Relaxed structures: Zn4S3Se

Films of Zn4S3Se with (010) faces were cut to different thicknesses. Each has the bulk's composition, and bare surfaces. Indices refer to the conventional cell of the ordered crystal (Cm). On the hexagonal axes of the simpler crystal in which S and Se aren't told apart, (010) is of the type {11-20}. The in-plane lattice was held at the bulk's, and all atoms relaxed.

The (010) surface of Zn4S3Se (Cm), 3.8 Å film, relaxed in PBEsol (VASP):
16
Lattice="12.5853 -0.0001 0 -0.0002 6.6368 0 0 0 14.9169" pbc="T T F"
Se 8.542 5.548 6.123
S 5.343 1.078 6.388
S 11.721 1.073 6.43
S 2.241 5.569 6.469
Zn 9.574 0.828 7.071
Zn 6.377 5.829 7.058
Zn 3.272 0.793 7.222
Zn 0.124 5.83 7.186
Zn 6.416 2.512 7.731
Zn 9.565 4.111 7.695
Zn 3.282 4.146 7.846
Zn 0.085 2.51 7.859
S 8.533 2.251 8.448
S 5.428 4.392 8.487
S 11.636 4.396 8.529
Se 2.249 2.23 8.794

The (010) surface of Zn4S3Se (Cm), 5.8 Å film, relaxed in PBEsol (VASP):
24
Lattice="12.5853 -0.0001 0 -0.0002 6.6368 0 0 0 16.8338" pbc="T T F"
Se 8.628 5.335 6.266
S 5.488 1.194 6.413
S 11.727 1.219 6.417
S 2.299 5.462 6.401
Zn 3.34 0.754 6.851
Zn 9.584 0.763 6.894
Zn 6.415 5.846 6.894
Zn 0.159 5.915 6.908
Se 2.264 2.244 8.417
Zn 6.164 2.169 8.417
S 8.561 2.171 8.417
Zn 12.376 2.203 8.417
S 5.41 4.429 8.417
Zn 9.348 4.414 8.417
S 11.727 4.469 8.417
Zn 3.04 4.567 8.417
Zn 9.584 0.763 9.94
Zn 6.415 5.846 9.94
Zn 0.159 5.915 9.926
Zn 3.34 0.754 9.983
S 5.488 1.194 10.421
S 11.727 1.219 10.416
S 2.299 5.462 10.433
Se 8.628 5.335 10.568

The (010) surface of Zn4S3Se (Cm), 7.7 Å film, relaxed in PBEsol (VASP):
32
Lattice="12.5853 -0.0001 0 -0.0002 6.6368 0 0 0 18.7506" pbc="T T F"
Se 8.63 5.396 6.172
S 5.495 1.172 6.408
S 11.741 1.168 6.435
S 2.313 5.474 6.4
Zn 3.371 0.733 6.941
Zn 9.601 0.758 6.977
Zn 0.198 5.902 7.011
Zn 6.454 5.853 6.958
Zn 9.398 4.398 8.231
Zn 6.203 2.207 8.33
Zn 12.435 2.212 8.345
Zn 3.087 4.519 8.336
S 8.578 2.207 8.426
S 5.432 4.435 8.433
S 11.743 4.443 8.446
Se 2.296 2.216 8.482
S 5.45 1.125 10.305
S 11.725 1.117 10.318
S 2.286 5.525 10.324
Se 8.588 5.534 10.269
Zn 9.38 1.201 10.415
Zn 6.142 5.53 10.405
Zn 12.496 5.525 10.42
Zn 3.105 1.08 10.519
Zn 6.49 2.584 11.739
Zn 0.161 2.535 11.793
Zn 3.308 4.076 11.774
Zn 9.664 4.051 11.81
S 5.448 4.486 12.315
S 11.787 4.49 12.343
S 8.606 2.155 12.35
Se 2.337 2.078 12.579

The (010) surface of Zn4S3Se (Cm), 9.6 Å film, relaxed in PBEsol (VASP):
40
Lattice="12.5853 -0.0001 0 -0.0002 6.6368 0 0 0 20.6675" pbc="T T F"
Se 8.65 5.371 6.208
S 5.532 1.172 6.428
S 11.752 1.177 6.443
S 2.332 5.465 6.402
Zn 3.394 0.731 6.883
Zn 9.617 0.747 6.967
Zn 6.472 5.845 6.966
Zn 0.216 5.91 6.989
Zn 9.414 4.393 8.285
Se 2.296 2.24 8.374
Zn 6.219 2.196 8.375
S 8.587 2.203 8.409
Zn 12.439 2.207 8.375
S 5.437 4.419 8.427
S 11.758 4.442 8.422
Zn 3.094 4.535 8.367
Zn 3.132 1.085 10.334
S 5.47 1.124 10.334
S 11.727 1.131 10.334
Zn 9.39 1.172 10.334
S 2.295 5.544 10.334
Zn 6.171 5.532 10.334
Se 8.61 5.493 10.334
Zn 12.516 5.547 10.334
S 5.437 4.419 12.241
S 11.758 4.442 12.245
Se 2.296 2.24 12.293
Zn 6.219 2.196 12.292
S 8.587 2.203 12.259
Zn 12.439 2.207 12.292
Zn 3.094 4.535 12.3
Zn 9.414 4.393 12.382
Zn 9.617 0.747 13.7
Zn 6.472 5.845 13.701
Zn 0.216 5.91 13.678
Zn 3.394 0.731 13.785
S 5.532 1.172 14.24
S 11.752 1.177 14.224
S 2.332 5.465 14.266
Se 8.65 5.371 14.459
